Relaxed structures: KCuS

In KCuS, one Cu atom in 8 was replaced by Ni, Cd or Pb. All runs used one cell of 24 atoms, in which the atoms and the lattice relaxed.

Ni substituting for Cu in KCuS (Pnma), 1 in 8, spin-polarized, relaxed in HSE06:
24
Lattice="0.0105 5.3738 -6.2849 0.0059 -5.3822 -6.2918 -10.7541 -0.0036 0.0137" pbc="T T T"
S -4.413 -1.351 -10.817
K -9.119 1.339 -9.569
Cu -5.372 -0.008 -9.428
K -1.632 -1.34 -9.292
S -6.33 1.337 -8.039
S -0.945 -4.032 -7.675
S -0.959 1.329 -7.681
K -7.003 -1.352 -6.42
K -7.003 4.025 -6.427
Cu -10.734 -2.701 -6.26
Cu 0.008 -0.004 -6.288
Cu -0.004 2.689 -6.303
K -3.734 -4.037 -6.136
K -3.734 1.34 -6.143
S -9.779 -1.341 -4.882
S -9.792 4.021 -4.888
S -4.408 -1.349 -4.523
K -9.106 1.328 -3.271
Cu -5.374 -2.693 -3.139
Cu -5.366 -0.004 -3.135
Cu -5.372 2.685 -3.136
K -1.619 -1.351 -2.994
S -6.325 1.339 -1.746
Ni 0 0 0

Ni substituting for Cu in KCuS (Pnma), 1 in 8, spin-polarized, relaxed in PBEsol:
24
Lattice="0.044 5.139 -6.208 -0.0067 -5.1832 -6.2458 -10.6724 -0.0505 0.0318" pbc="T T T"
S -4.405 -1.349 -10.759
K -9.027 1.181 -9.438
K -1.661 -1.315 -9.27
Cu -5.343 -0.058 -9.344
S -6.285 1.233 -7.933
S -0.908 -3.877 -7.62
S -0.952 1.24 -7.641
K -6.945 -1.351 -6.301
Cu -0.014 2.567 -6.255
K -6.99 3.822 -6.33
Cu -10.621 -2.662 -6.167
Cu 0.019 -0.022 -6.227
K -3.645 -3.917 -6.092
K -3.69 1.257 -6.121
S -9.683 -1.335 -4.781
S -9.727 3.782 -4.802
S -4.35 -1.328 -4.489
K -8.974 1.22 -3.152
Cu -5.34 -2.617 -3.107
Cu -5.292 -0.036 -3.078
Cu -5.314 2.544 -3.088
K -1.608 -1.276 -2.984
S -6.23 1.254 -1.663
Ni 0 0 0

Ni substituting for Cu in KCuS (Pnma), 1 in 8, spin-polarized, relaxed in r2SCAN:
24
Lattice="0.0189 5.24 -6.2246 0.0059 -5.2608 -6.2423 -10.764 -0.0119 0.0208" pbc="T T T"
S -4.424 -1.333 -10.746
K -9.11 1.285 -9.458
Cu -5.378 -0.021 -9.347
K -1.655 -1.319 -9.238
S -6.332 1.291 -7.95
S -0.928 -3.944 -7.621
S -0.959 1.284 -7.635
K -7.021 -1.335 -6.336
Cu -0.008 2.619 -6.253
K -7.036 3.916 -6.349
Cu -10.731 -2.651 -6.193
Cu 0.012 -0.01 -6.233
K -3.704 -3.949 -6.097
K -3.718 1.302 -6.11
S -9.781 -1.316 -4.812
S -9.811 3.912 -4.825
S -4.407 -1.324 -4.496
K -9.084 1.286 -3.208
Cu -5.379 -2.636 -3.111
Cu -5.361 -0.011 -3.099
Cu -5.373 2.614 -3.102
K -1.629 -1.317 -2.989
S -6.315 1.3 -1.7
Ni 0 0 0

Cd substituting for Cu in KCuS (Pnma), 1 in 8, spin-polarized, relaxed in HSE06:
24
Lattice="-0.1892 5.5077 -6.5057 0.0359 -5.2962 -6.3351 -10.7309 0.2344 -0.1347" pbc="T T T"
S -4.465 -1.064 -11.048
K -9.116 1.794 -9.853
Cu -5.402 0.286 -9.655
K -1.689 -1.044 -9.5
S -6.337 1.634 -8.255
S -1.241 -3.768 -8.08
S -0.933 1.582 -7.752
K -7.116 -1.08 -6.721
Cu -0.229 -2.573 -6.576
K -7.032 4.281 -6.64
Cu -0.077 0.106 -6.42
Cu -10.655 3.018 -6.4
K -3.852 -3.835 -6.335
K -3.768 1.525 -6.254
S -9.951 -1.136 -5.224
S -9.643 4.214 -4.895
S -4.547 -1.188 -4.721
K -9.195 1.489 -3.475
Cu -5.482 0.16 -3.32
Cu -5.46 2.871 -3.32
Cu -5.347 -2.531 -3.235
K -1.768 -1.348 -3.122
S -6.42 1.509 -1.928
Cd 0 0 0

Cd substituting for Cu in KCuS (Pnma), 1 in 8, spin-polarized, relaxed in PBEsol:
24
Lattice="-0.209 5.3194 -6.45 0.0577 -5.1084 -6.2752 -10.5854 0.2702 -0.1328" pbc="T T T"
S -9.464 -0.978 -11.077
S -4.395 -0.995 -10.97
K -8.948 1.814 -9.756
Cu -5.322 0.304 -9.561
K -1.674 -0.971 -9.427
S -6.229 1.608 -8.139
S -0.895 1.556 -7.699
K -7.058 -1.01 -6.665
K -6.977 4.171 -6.559
Cu -0.234 -2.486 -6.543
Cu -0.076 0.106 -6.363
K -3.76 -3.689 -6.299
Cu -10.503 2.967 -6.315
K -3.679 1.491 -6.193
S -9.841 -1.075 -5.159
S -4.507 -1.127 -4.719
K -9.062 1.452 -3.431
Cu -5.414 0.177 -3.297
Cu -5.397 2.795 -3.291
Cu -5.264 -2.419 -3.204
K -1.788 -1.333 -3.102
S -6.342 1.476 -1.888
S -1.272 1.459 -1.781
Cd 0 0 0

Cd substituting for Cu in KCuS (Pnma), 1 in 8, spin-polarized, relaxed in r2SCAN:
24
Lattice="-0.2161 5.3763 -6.5059 0.0656 -5.1466 -6.3162 -10.6596 0.2862 -0.1324" pbc="T T T"
S -9.511 -0.965 -11.147
S -4.421 -0.984 -11.04
K -8.999 1.87 -9.843
Cu -5.345 0.328 -9.628
K -1.67 -0.955 -9.496
S -6.255 1.643 -8.205
S -0.883 1.587 -7.747
K -7.117 -0.996 -6.73
Cu -0.247 -2.509 -6.598
K -7.022 4.228 -6.618
Cu -0.075 0.115 -6.411
Cu -10.563 3.025 -6.357
K -3.788 -3.712 -6.337
K -3.693 1.512 -6.225
S -9.927 -1.071 -5.208
S -4.555 -1.128 -4.75
K -9.14 1.471 -3.459
Cu -5.465 0.187 -3.326
Cu -5.438 2.831 -3.319
Cu -5.297 -2.43 -3.224
K -1.811 -1.354 -3.111
S -6.389 1.5 -1.915
S -1.299 1.481 -1.808
Cd 0 0 0

Pb substituting for Cu in KCuS (Pnma), 1 in 8, spin-polarized, relaxed in HSE06:
24
Lattice="-0.056 5.4201 -6.5111 0.1366 -5.3289 -6.4338 -10.7521 0.2009 0.0621" pbc="T T T"
Pb -1.036 -0.15 -12.347
S -4.357 -1.076 -11.103
K -9.017 1.526 -9.852
Cu -5.308 -2.417 -9.706
Cu -5.271 0.273 -9.692
K -1.726 -1.369 -9.234
S -6.189 1.619 -8.284
S -0.793 1.272 -7.892
K -6.989 4.261 -6.706
K -6.952 -1.062 -6.632
Cu -10.609 -2.563 -6.45
Cu -10.617 0.13 -6.417
Cu -10.606 2.832 -6.447
K -3.798 -3.711 -6.315
K -3.603 1.611 -6.307
S -9.645 4.19 -5.074
S -9.697 -1.23 -5.015
S -4.369 -1.096 -4.65
K -9.095 1.511 -3.414
Cu -5.341 0.234 -3.252
Cu -5.258 -2.45 -3.216
K -1.528 -1.475 -3.13
S -6.344 1.551 -1.859
S -0.871 1.293 -1.586

Pb substituting for Cu in KCuS (Pnma), 1 in 8, spin-polarized, relaxed in PBEsol (doubtful):
24
Lattice="-0.1404 5.2495 -6.5088 0.1423 -5.0956 -6.3751 -10.5805 0.2857 -0.0027" pbc="T T T"
Pb -1.044 -0.052 -12.242
S -4.295 -0.924 -11.119
K -8.892 1.649 -9.843
Cu -5.234 -2.215 -9.696
Cu -5.207 0.367 -9.691
K -1.75 -1.296 -9.228
S -6.122 1.654 -8.262
S -0.827 1.283 -7.878
K -6.941 4.2 -6.701
K -6.917 -0.922 -6.641
Cu 0.032 -2.633 -6.453
Cu -10.488 0.252 -6.475
K -3.69 -3.508 -6.363
Cu -10.518 2.851 -6.43
K -3.563 1.604 -6.317
S -9.628 -1.06 -5.026
S -9.51 4.118 -5.037
S -4.344 -0.987 -4.708
K -8.969 1.544 -3.422
Cu -5.289 0.295 -3.291
Cu -5.173 -2.293 -3.236
K -1.596 -1.452 -3.121
S -6.264 1.572 -1.885
S -0.919 1.227 -1.622

Pb substituting for Cu in KCuS (Pnma), 1 in 8, spin-polarized, relaxed in r2SCAN:
24
Lattice="-0.1076 5.3147 -6.5399 0.1538 -5.1765 -6.4207 -10.6682 0.266 0.0338" pbc="T T T"
Pb -1.064 -0.099 -12.336
S -4.358 -0.96 -11.152
K -8.929 1.615 -9.887
Cu -5.278 -2.267 -9.726
Cu -5.242 0.358 -9.72
K -1.745 -1.327 -9.271
S -6.132 1.672 -8.29
S -0.78 1.264 -7.921
K -6.941 -0.949 -6.668
K -7.002 4.245 -6.739
Cu -10.569 -2.419 -6.485
Cu -10.555 0.207 -6.456
Cu -10.556 2.841 -6.451
K -3.719 -3.561 -6.358
K -3.557 1.63 -6.323
S -9.601 4.152 -5.054
S -9.661 -1.127 -5.034
S -4.361 -1.001 -4.693
K -9.019 1.532 -3.442
Cu -5.316 0.294 -3.277
Cu -5.202 -2.326 -3.229
K -1.567 -1.478 -3.132
S -6.303 1.579 -1.869
S -0.884 1.239 -1.624
